Relaxed structures: Y2MnZrS6

One point defect at a time was put into Y2MnZrS6: S vacancy (site 2 of 2); Zr-on-Y antisite (site 2 of 2). The perfect cell has 30 atoms. Its lattice was held, and the atoms relaxed.

Y2MnZrS6 (R3), spin-polarized, relaxed in r2SCAN (VASP):
{"group": "R3", "cell": {"a": 6.67, "c": 17.889}, "sites": [["Mn", "3a", 0, 0, 0.7974], ["S", "9b", 0.0107, 0.6322, 0.5628], ["S", "9b", 0.0194, 0.376, 0.0636], ["Y", "3a", 0, 0, 0.5024], ["Y", "3a", 0, 0, 0.9996], ["Zr", "3a", 0, 0, 0.3028]]}

A neutral S vacancy (site 2 of 2) in Y2MnZrS6 (R3), 30-atom cell, spin-polarized, relaxed in PBEsol (GPAW):
29
Lattice="-6.5818 0 0 3.2909 -5.7 0 0 0 17.5434" pbc="T T T"
S -4.459 -3.552 1.113
S -1.292 -2.065 1.117
S -4.165 -0.069 1.109
Mn -0.013 -3.792 2.342
Y -3.308 -1.892 2.966
S 1.167 -5.412 4.008
S -1.985 -3.979 4.024
S 0.818 -1.944 4.036
Zr -3.3 -5.645 5.326
Y 0.05 -3.786 5.856
S -1.208 -1.695 6.976
S -4.608 -0.093 7.012
S -4.121 -3.886 7.07
Mn -3.393 -1.803 8.126
Y -0.06 -0.184 8.751
S -5.196 -2.178 9.836
S -2.53 -0.097 9.803
Zr 0.271 -3.853 11.313
Y -3.318 -1.795 11.732
S -1.216 -5.388 12.712
S -0.843 -2.004 12.72
S 2.126 -3.966 12.869
Mn 0.015 -0.086 14.066
Y -0.049 -3.794 14.678
S -2.008 -0.228 15.637
S -2.497 -3.876 15.691
S -5.404 -1.63 15.661
Zr -3.292 -1.895 17.029
Y -0.019 -0.001 17.523

A neutral Zr-on-Y antisite (site 2 of 2) in Y2MnZrS6 (R3), 30-atom cell, spin-polarized, relaxed in r2SCAN (VASP):
30
Lattice="-6.6697 0 0 3.3349 -5.7761 0 0 0 17.8892" pbc="T T T"
S -4.461 -3.606 1.134
S -1.316 -2.06 1.134
S -4.228 -0.109 1.134
Mn 0 -3.851 2.357
Y -3.335 -1.925 3.03
S 1.189 -5.538 4.151
S -2.056 -4.037 4.151
S 0.867 -1.977 4.151
Zr 0 0 5.536
Y 0 -3.851 5.916
S -4.254 -3.938 7.187
S -1.132 -1.715 7.187
S -4.619 -0.123 7.187
Mn -3.335 -1.925 8.413
Zr 0 0 8.738
S -2.229 -3.739 10.065
S -5.458 -1.977 10.065
S -2.318 -0.061 10.065
Zr 0 -3.851 11.337
Y -3.335 -1.925 11.881
S -1.108 -5.53 13.023
S 2.008 -3.971 13.023
S -0.9 -2.052 13.023
Mn 0 0 14.228
Y 0 -3.851 14.925
S -2.491 -3.911 16.01
S -5.477 -1.663 16.01
S -2.037 -0.201 16.01
Zr -3.335 -1.925 17.343
Y 0 0 17.869

A neutral Zr-on-Y antisite (site 2 of 2) in Y2MnZrS6 (R3), 30-atom cell, spin-polarized, relaxed in PBEsol (GPAW):
30
Lattice="-6.5818 0 0 3.2909 -5.7 0 0 0 17.5434" pbc="T T T"
S -4.443 -3.554 1.115
S -1.283 -2.071 1.115
S -4.147 -0.075 1.115
Mn 0 -3.8 2.349
Y -3.291 -1.9 2.976
S 1.178 -5.433 4.036
S -2.003 -4.004 4.036
S 0.825 -1.963 4.036
Zr 0 0 5.403
Y 0 -3.8 5.829
S -4.168 -3.866 7.045
S -1.15 -1.676 7.045
S -4.555 -0.158 7.045
Mn -3.291 -1.9 8.27
Zr 0 0 8.605
S -2.21 -3.678 9.86
S -5.371 -1.947 9.86
S -2.292 -0.075 9.86
Zr 0 -3.8 11.135
Y -3.291 -1.9 11.674
S -1.134 -5.449 12.779
S 1.995 -3.958 12.779
S -0.861 -1.993 12.779
Mn 0 0 13.983
Y 0 -3.8 14.657
S -2.489 -3.869 15.67
S -5.397 -1.61 15.67
S -1.986 -0.221 15.67
Zr -3.291 -1.9 17.013
Y 0 0 17.533
